LiMgP (Pnma)

LiMgP was built from LiMgN (Pnma) by replacing N by P.

Structure relaxed by PBEsol in the program VASP. Also run on that structure: all-electron PBE (FLEUR). Relaxed separately: the machine-learned potential PET-OMAD-S.

Computing times, on virtual CPUs of a shared server
Method | k-points | One run
PBEsol (VASP) | 4×7×5 | not given
PBE (FLEUR) | 4×7×5 | 8.9 min on 4 CPUs
PET-OMAD-S | n/a | 1 s on 1 CPU
One run is the wall time to compute the 12-atom cell from scratch, at fixed geometry with those k-points, plus any analysis of its bands, orbitals and charges, which differs between methods.

The formation energy's elemental references include orthorhombic P.

{"space_group": "Pnma (No. 62)", "abc_angstrom": [8.482, 4.219, 5.991], "angles": [90, 90, 90], "sites": [["Li", "4c", 0.1131, 0.25, 0.5086], ["P", "4c", 0.3769, 0.25, 0.2631], ["Mg", "4c", 0.1366, 0.25, 0.0082]]}

Band gap (eV): PBEsol gives 1.41, PBE gives 1.53
Formation energy (eV/atom): PBEsol gives −0.753, PET-OMAD-S gives −0.753
Volume per atom (Å³): PBEsol gives 17.87, PET-OMAD-S gives 17.85
Bulk modulus (GPa): PBEsol gives 54, PET-OMAD-S gives 51
Harmonic-mean hole mass (m_e): PBEsol gives 0.41
Shear modulus (GPa): PBEsol gives 42, PET-OMAD-S gives 40
Highest TO phonon at Γ (cm⁻¹): PBEsol gives 429, PET-OMAD-S gives 416

In PBEsol the gap is direct; the valence edge is mainly P p; the conduction edge is mainly P s and Mg p.

A sample of this composition has been made, with a cell that fits F-43m (Beleanu et al., 2011).

At 0 K, PBEsol finds no imaginary vibration at the zone centre.